Monoclinic Sr4Fe9O17 from first principles

The starting structure is that of Ca4Fe9O17 (C2), with Ca replaced by Sr.

Method
VASP relaxed the atoms and the lattice in PBE+U, with PBE PAW potentials (O, Fe_pv, Sr_sv), a 520 eV cutoff, Gaussian smearing of 0.05 eV, U = 5.3 eV on Fe d and 4×4×2 k-points along the computed cell's own vectors. r2SCAN was run once at that geometry, with no U, from the same starting spins. The spins are collinear and spin–orbit coupling is left out, so no moment has an orbital part. An atom's moment is the part within a sphere round it, so the atoms' moments needn't add up to the cell's. In a test, such moments on V to Ni lay typically 0.2 to 0.4 μB from measured ordered moments. In a test, a search of spin orders like the one below ended with antiparallel spins for three in four known antiferromagnets, and with parallel ones for seven in eight ferromagnets.

Computing times, on virtual CPUs of a shared Intel Xeon server
Method | k-points | Work | Runs | Total CPU time
PBE+U (VASP) | 4×4×2 | 1 cell of 30 atoms, relaxed | 11 | 16 h
r2SCAN (VASP) | 4×4×2 | 1 cell of 30 atoms, fixed geometry | 1 | 2.8 h
A total includes any relaxation, mostly from another method's geometry, and further runs for band edges, spin states, other properties or references, whose cells and meshes can differ.

The PBE+U formation energy is against the pure elements, each relaxed by the same method but with no U on Fe. It includes the fitted corrections of Wang et al. (2021) that the Materials Project uses: −0.687 eV for each O and −2.256 eV for each Fe. In a test on known compounds, such values lay typically 0.05 eV per atom from measured enthalpies, and over 0.18 in one case of ten. It doesn't show whether the crystal is stable against other compounds.

Structure
The crystal is monoclinic (C2). Its 30-atom cell in fractional coordinates:
a, b, c = 6.22, 6.22, 11.825 Å; α, β, γ = 97.48°, 97.48°, 59.61°
O 0.8288 0.8432 0.9767
O 0.1568 0.1712 0.0233
O 0.8523 0.1445 0.8277
O 0.8555 0.1477 0.1723
O 0.1461 0.4145 0.8283
O 0.5855 0.8539 0.1717
O 0.4187 0.8533 0.8296
O 0.1467 0.5813 0.1704
O 0.511 0.489 0
O 0.5989 0.0952 0.5881
O 0.9048 0.4011 0.4119
O 0.0951 0.6069 0.588
O 0.3931 0.9049 0.412
O 0.9021 0.9036 0.4007
O 0.0964 0.0979 0.5993
O 0.4048 0.3987 0.4117
O 0.6013 0.5952 0.5883
Fe 0.5035 0.8401 0.0003
Fe 0.1599 0.4965 0.9997
Fe 0.839 0.161 0
Fe 0.1299 0.128 0.7727
Fe 0.872 0.8701 0.2273
Fe 0.7464 0.75 0.4913
Fe 0.25 0.2536 0.5087
Fe 0.2516 0.7484 0.5
Fe 0.7497 0.2503 0.5
Sr 0.4596 0.4617 0.7549
Sr 0.5383 0.5404 0.2451
Sr 0.2058 0.2066 0.2419
Sr 0.7934 0.7942 0.7581

Spin moments in μB, in the same order of atoms:
PBE+U: −0.01 −0.01 0.21 0.21 0.10 0.10 0.10 0.10 −0.01 0.10 0.10 0.09 0.09 0.01 0.01 −0.11 −0.11 −3.97 −3.97 4.24 4.18 4.18 4.28 4.28 −4.27 −4.27 0.02 0.02 0.00 0.00
r2SCAN: −0.05 −0.05 0.27 0.27 0.08 0.08 0.08 0.08 −0.03 0.11 0.11 0.09 0.09 0.05 0.05 −0.14 −0.14 −3.88 −3.88 4.02 3.94 3.94 4.05 4.05 −4.06 −4.07 0.02 0.02 0.00 0.00

Results
Property | Method and value
Net spin moment of the 30-atom cell | PBE+U gives 6.00 μB, r2SCAN gives 5.51 μB
Formation energy | PBE+U gives −2.087 eV/atom
Volume | PBE+U gives 13.00 Å³ per atom

In PBE+U the state given has antiparallel spins that don't cancel, and a gap at the computed k-points. Its spins started with sizes of 5 μB on Fe. The crystal was first relaxed from a start with parallel spins, and two other patterns of signs were then tried at that geometry. The lower lay 67 meV per atom of Fe below the first state, so it was relaxed in its turn and is the one given. The first had parallel spins, with a net moment of 44.00 μB for this cell. An order that wasn't tried may lie lower. The relaxation kept the symmetry of the atoms and their starting spins. Any distortions of under 0.02 Å were then averaged out.